Crystal record: ScAlSiO (R-3m)

ScAlSiO was derived from ScAlCO (R-3m) by replacing C by Si.

r2SCAN: meta-GGA DFT (VASP), gave the structure
SevenNet-l3i5: machine-learned potential, relaxed for itself
LDA: plane-wave DFT (Quantum ESPRESSO), relaxed for itself

Computing times, on virtual CPUs of a shared Intel Xeon server
Method | k-points | One run
r2SCAN (VASP) | 11×11×11 | not given
LDA (Quantum ESPRESSO) | 11×11×11 | 1.7 min on 6 CPUs
LAK (VASP) | 11×11×11 | not given
HSE06 (VASP) | 6×6×6 | not given
SevenNet-l3i5 | n/a | under 1 s on 1 CPU
One run is the wall time to compute the 8-atom cell from scratch, at fixed geometry with those k-points, plus any analysis of its bands, orbitals and charges, which differs between methods.

A machine-learned potential finds that this structure, once disturbed, distorts and gains at least 37 meV per atom. The density of states is a broadened average over interpolated bands, and can be 20% or more from the value at the Fermi level itself.

data_ScAlSiO
_symmetry_space_group_name_H-M 'R-3m'
_symmetry_Int_Tables_number 166
_cell_length_a 3.814
_cell_length_b 3.814
_cell_length_c 30.445
_cell_angle_alpha 90
_cell_angle_beta 90
_cell_angle_gamma 120
loop_
_atom_site_label
_atom_site_fract_x
_atom_site_fract_y
_atom_site_fract_z
Si1 0 0 0.387
O1 0 0 0.1909
Al1 0 0 0.2487
Sc1 0 0 0
Sc2 0 0 0.5

At 0 K, SevenNet-l3i5 finds it unstable, with imaginary vibration at the zone centre (down to 120i cm⁻¹).

Property | Method and value
Formation energy (eV/atom) | r2SCAN gives −1.575, SevenNet-l3i5 gives −1.397, LDA gives −1.578
Volume per atom (Å³) | r2SCAN gives 15.98, SevenNet-l3i5 gives 16.05, LDA gives 15.25
Bulk modulus (GPa) | SevenNet-l3i5 gives 84
Density of states at E_F (states/eV per atom) | r2SCAN gives 0.11, LDA gives 0.13

It has no band gap in r2SCAN.